Relaxed structures: RbKPtTe2

Films of RbKPtTe2 with (100) faces were cut to different thicknesses. Each has the bulk's composition, and bare surfaces. Indices refer to the conventional cell of the ordered crystal (Imm2). The in-plane lattice was held at the bulk's, and all atoms relaxed.

The (100) surface of RbKPtTe2 (Imm2), 4.0 Å film, relaxed in r2SCAN:
10
Lattice="8.078 0 0 0 10.5523 0 0 0 14.9934" pbc="T T F"
Rb 4.039 4.979 6.057
K 4.039 9.89 6.522
Te 1.853 2.103 6.85
Te 6.225 2.103 6.85
Pt 0 7.491 6.952
Pt 4.039 2.215 8.041
Te 2.186 7.379 8.143
Te 5.892 7.379 8.143
K 0 4.614 8.472
Rb 0 10.255 8.937

The (100) surface of RbKPtTe2 (Imm2), 4.0 Å film, relaxed in PBEsol:
10
Lattice="7.8996 0 0 0 10.4871 0 0 0 14.9934" pbc="T T F"
Rb 3.95 4.788 6.007
K 3.95 9.972 6.352
Pt 0 7.414 6.961
Te 1.647 2.114 7.053
Te 6.253 2.114 7.053
Te 2.303 7.357 7.94
Te 5.597 7.357 7.94
Pt 3.95 2.171 8.032
K 0 4.729 8.642
Rb 0 10.032 8.987

The (100) surface of RbKPtTe2 (Imm2), 6.0 Å film, relaxed in r2SCAN:
15
Lattice="8.078 0 0 0 10.5523 0 0 0 16.9867" pbc="T T F"
Rb 4.039 5.17 6.181
Te 2.328 2.149 6.492
Te 5.75 2.149 6.492
K 4.039 9.807 6.468
Pt 0 7.365 6.936
Rb 0 0.049 8.493
Pt 4.039 2.126 8.493
K 0 4.201 8.493
Te 1.995 7.382 8.493
Te 6.083 7.382 8.493
Pt 0 7.365 10.05
Te 2.328 2.149 10.494
Te 5.75 2.149 10.494
K 4.039 9.807 10.518
Rb 4.039 5.17 10.806

The (100) surface of RbKPtTe2 (Imm2), 6.0 Å film, relaxed in PBEsol:
15
Lattice="7.8996 0 0 0 10.4871 0 0 0 16.9867" pbc="T T F"
Rb 3.95 5.16 6.222
Te 2.303 2.131 6.476
Te 5.597 2.131 6.476
K 3.95 9.707 6.486
Pt 0 7.33 6.952
Rb 0 0.023 8.493
Pt 3.95 2.112 8.493
K 0 4.224 8.493
Te 2.004 7.343 8.493
Te 5.896 7.343 8.493
Pt 0 7.33 10.035
Te 2.303 2.131 10.511
Te 5.597 2.131 10.511
K 3.95 9.707 10.501
Rb 3.95 5.16 10.765

The (100) surface of RbKPtTe2 (Imm2), 8.0 Å film, relaxed in r2SCAN:
20
Lattice="8.078 0 0 0 10.5523 0 0 0 18.9801" pbc="T T F"
Rb 4.039 5.201 6.137
K 4.039 9.787 6.611
Pt 0 7.393 6.663
Te 2.317 2.172 6.76
Te 5.761 2.172 6.76
K 0 4.368 8.256
Te 1.898 7.37 8.352
Te 6.18 7.37 8.352
Rb 0 10.471 8.41
Pt 4.039 2.105 8.769
Pt 0 7.381 10.211
Te 2.141 2.094 10.628
Te 5.937 2.094 10.628
Rb 4.039 5.195 10.57
K 4.039 9.644 10.724
Te 1.722 7.448 12.22
Te 6.356 7.448 12.22
Pt 4.039 2.117 12.317
K 0 4.511 12.369
Rb 0 10.477 12.843

The (100) surface of RbKPtTe2 (Imm2), 8.0 Å film, relaxed in PBEsol:
20
Lattice="7.8996 0 0 0 10.4871 0 0 0 18.9801" pbc="T T F"
Rb 3.95 5.2 6.197
K 3.95 9.698 6.644
Te 2.292 2.16 6.732
Te 5.608 2.16 6.732
Pt 0 7.353 6.731
K 0 4.358 8.239
Te 1.906 7.318 8.405
Te 5.993 7.318 8.405
Rb 0 10.382 8.36
Pt 3.95 2.102 8.766
Pt 0 7.346 10.214
Te 2.044 2.074 10.575
Te 5.856 2.074 10.575
Rb 3.95 5.138 10.62
K 3.95 9.601 10.741
Pt 3.95 2.109 12.249
Te 1.658 7.403 12.248
Te 6.242 7.403 12.248
K 0 4.454 12.336
Rb 0 10.444 12.783

The (100) surface of RbKPtTe2 (Imm2), 10.0 Å film, relaxed in r2SCAN:
25
Lattice="8.078 0 0 0 10.5523 0 0 0 20.9734" pbc="T T F"
Rb 4.039 5.387 6.226
Te 2.513 2.18 6.386
Te 5.565 2.18 6.386
K 4.039 9.671 6.615
Pt 0 7.356 6.956
Rb 0 0.014 8.268
K 0 4.303 8.343
Pt 4.039 2.087 8.531
Te 1.935 7.409 8.576
Te 6.143 7.409 8.576
Te 2.24 2.056 10.487
Te 5.838 2.056 10.487
Rb 4.039 5.096 10.487
Pt 0 7.406 10.487
K 4.039 9.671 10.487
Pt 4.039 2.087 12.443
Te 1.935 7.409 12.397
Te 6.143 7.409 12.397
K 0 4.303 12.63
Rb 0 0.014 12.705
Pt 0 7.356 14.017
K 4.039 9.671 14.358
Te 2.513 2.18 14.587
Te 5.565 2.18 14.587
Rb 4.039 5.387 14.748

The (100) surface of RbKPtTe2 (Imm2), 10.0 Å film, relaxed in PBEsol:
25
Lattice="7.8996 0 0 0 10.4871 0 0 0 20.9734" pbc="T T F"
Rb 3.95 5.331 6.274
Te 2.438 2.166 6.404
Te 5.462 2.166 6.404
K 3.95 9.62 6.62
Pt 0 7.309 6.988
Rb 0 0.001 8.285
K 0 4.281 8.357
Pt 3.95 2.079 8.54
Te 1.925 7.367 8.606
Te 5.974 7.367 8.606
Te 2.168 2.05 10.487
Te 5.731 2.05 10.487
Rb 3.95 5.042 10.487
Pt 0 7.361 10.487
K 3.95 9.643 10.487
Pt 3.95 2.079 12.434
Te 1.925 7.367 12.367
Te 5.974 7.367 12.367
K 0 4.281 12.617
Rb 0 0.001 12.689
Pt 0 7.309 13.985
K 3.95 9.62 14.353
Te 2.438 2.166 14.569
Te 5.462 2.166 14.569
Rb 3.95 5.331 14.699
